Relaxed structures: MgCdTe2

One point defect at a time was put into MgCdTe2: Cd-on-Te antisite (next to 2 Cd and 4 Mg); Cd-on-Te antisite (next to 4 Cd and 2 Mg). The perfect cell has 48 atoms. Its lattice was held, and the atoms relaxed.

A neutral Cd-on-Te antisite (next to 2 Cd and 4 Mg) in MgCdTe2 (C2/m), 48-atom cell, relaxed in r2SCAN:
{"group": "C2/m", "cell": {"a": 18.592, "b": 12.758, "c": 14.134, "beta": 128.51}, "sites": [["Cd", "2c", 0, 0, 0.5], ["Cd", "4i", 0.1913, 0.5, 0.073], ["Cd", "4i", 0.1983, 0, 0.563], ["Cd", "8j", 0.1869, 0.1651, 0.0607], ["Cd", "8j", 0.1878, 0.3345, 0.5598], ["Mg", "4i", 0.0614, 0, 0.1861], ["Mg", "4i", 0.0668, 0.5, 0.6882], ["Mg", "8j", 0.0618, 0.3337, 0.1844], ["Mg", "8j", 0.0692, 0.1842, 0.7038], ["Te", "2b", 0, 0.5, 0], ["Te", "4g", 0, 0.1674, 0], ["Te", "4h", 0, 0.3293, 0.5], ["Te", "4i", 0.1157, 0.5, 0.3663], ["Te", "4i", 0.1167, 0, 0.8559], ["Te", "4i", 0.2483, 0, 0.2488], ["Te", "8j", 0.118, 0.1649, 0.37], ["Te", "8j", 0.1244, 0.3391, 0.8774], ["Te", "8j", 0.2453, 0.1659, 0.742]]}

A neutral Cd-on-Te antisite (next to 2 Cd and 4 Mg) in MgCdTe2 (C2/m), 48-atom cell, relaxed in PBEsol:
{"group": "C2/m", "cell": {"a": 18.424, "b": 12.594, "c": 14.009, "beta": 128.57}, "sites": [["Cd", "2c", 0, 0, 0.5], ["Cd", "4i", 0.191, 0.5, 0.0729], ["Cd", "4i", 0.1972, 0, 0.5634], ["Cd", "8j", 0.1871, 0.1651, 0.0604], ["Cd", "8j", 0.1879, 0.3349, 0.5598], ["Mg", "4i", 0.0613, 0, 0.1857], ["Mg", "4i", 0.067, 0.5, 0.6883], ["Mg", "8j", 0.0622, 0.3335, 0.1849], ["Mg", "8j", 0.0686, 0.1827, 0.7019], ["Te", "2b", 0, 0.5, 0], ["Te", "4g", 0, 0.1674, 0], ["Te", "4h", 0, 0.3298, 0.5], ["Te", "4i", 0.1167, 0.5, 0.3679], ["Te", "4i", 0.1179, 0, 0.8581], ["Te", "4i", 0.2478, 0, 0.2483], ["Te", "8j", 0.1189, 0.1648, 0.3716], ["Te", "8j", 0.125, 0.3391, 0.8788], ["Te", "8j", 0.2455, 0.1665, 0.7421]]}

A neutral Cd-on-Te antisite (next to 4 Cd and 2 Mg) in MgCdTe2 (C2/m), 48-atom cell, relaxed in r2SCAN:
{"group": "C2/m", "cell": {"a": 18.592, "b": 12.758, "c": 14.134, "beta": 128.51}, "sites": [["Cd", "2a", 0, 0, 0], ["Cd", "4i", 0.0598, 0, 0.6874], ["Cd", "4i", 0.0689, 0.5, 0.1917], ["Cd", "8j", 0.0608, 0.3328, 0.6869], ["Cd", "8j", 0.0656, 0.177, 0.1996], ["Mg", "4i", 0.1877, 0.5, 0.5693], ["Mg", "4i", 0.2074, 0, 0.0697], ["Mg", "8j", 0.1868, 0.1671, 0.5638], ["Mg", "8j", 0.187, 0.3336, 0.0636], ["Te", "2d", 0, 0.5, 0.5], ["Te", "4g", 0, 0.3286, 0], ["Te", "4h", 0, 0.167, 0.5], ["Te", "4i", 0.1206, 0.5, 0.88], ["Te", "4i", 0.128, 0, 0.3731], ["Te", "4i", 0.2478, 0, 0.7471], ["Te", "8j", 0.1277, 0.1642, 0.8831], ["Te", "8j", 0.1328, 0.3356, 0.3871], ["Te", "8j", 0.2459, 0.1641, 0.2427]]}

A neutral Cd-on-Te antisite (next to 4 Cd and 2 Mg) in MgCdTe2 (C2/m), 48-atom cell, relaxed in PBEsol:
{"group": "C2/m", "cell": {"a": 18.424, "b": 12.594, "c": 14.009, "beta": 128.57}, "sites": [["Cd", "2a", 0, 0, 0], ["Cd", "4i", 0.0591, 0, 0.6869], ["Cd", "4i", 0.0695, 0.5, 0.1917], ["Cd", "8j", 0.061, 0.333, 0.6873], ["Cd", "8j", 0.0653, 0.1756, 0.1977], ["Mg", "4i", 0.1871, 0.5, 0.5686], ["Mg", "4i", 0.2053, 0, 0.0685], ["Mg", "8j", 0.1868, 0.1676, 0.5638], ["Mg", "8j", 0.1873, 0.3344, 0.0636], ["Te", "2d", 0, 0.5, 0.5], ["Te", "4g", 0, 0.3296, 0], ["Te", "4h", 0, 0.1675, 0.5], ["Te", "4i", 0.1196, 0.5, 0.8777], ["Te", "4i", 0.1277, 0, 0.3723], ["Te", "4i", 0.2466, 0, 0.7468], ["Te", "8j", 0.1264, 0.1646, 0.8813], ["Te", "8j", 0.1317, 0.3358, 0.3849], ["Te", "8j", 0.2458, 0.1644, 0.2427]]}
